Relaxed structures: Ge2S3

In Ge2S3, every Ge atom was replaced by Si or Sn. Each began in the structure of Ge2S3, and the atoms and the lattice relaxed within its symmetry.

Ge2S3 (R-3), relaxed in r2SCAN+rVV10 (VASP):
{"group": "R-3", "cell": {"a": 6.089, "c": 19.689}, "sites": [["Ge", "6c", 0, 0, 0.123], ["Ge", "6c", 0, 0, 0.3311], ["S", "18f", 0.0042, 0.6373, 0.0717]]}

Si2S3 (R-3), relaxed in r2SCAN+rVV10 (VASP):
{"group": "R-3", "cell": {"a": 5.805, "c": 20.909}, "sites": [["S", "18f", 0.0026, 0.3637, 0.0645], ["Si", "6c", 0, 0, 0.1122], ["Si", "6c", 0, 0, 0.3324]]}

Sn2S3 (R-3), relaxed in r2SCAN+rVV10 (VASP):
{"group": "R-3", "cell": {"a": 6.565, "c": 20.063}, "sites": [["S", "18f", 0.0004, 0.3688, 0.0745], ["Sn", "6c", 0, 0, 0.1317], ["Sn", "6c", 0, 0, 0.3334]]}

Si2S3 (R-3), held on the lattice of Ge2S3, relaxed in r2SCAN+rVV10 (VASP):
{"group": "R-3", "cell": {"a": 6.089, "c": 19.687}, "sites": [["S", "18f", 0.0026, 0.3647, 0.0667], ["Si", "6c", 0, 0, 0.1147], ["Si", "6c", 0, 0, 0.3324]]}

Si2S3 (R-3), held on the lattice of Ge2S3, relaxed in rev-vdW-DF2 (VASP):
{"group": "R-3", "cell": {"a": 6.2, "c": 18.562}, "sites": [["S", "18f", 0.0011, 0.6335, 0.0712], ["Si", "6c", 0, 0, 0.1227], ["Si", "6c", 0, 0, 0.3327]]}
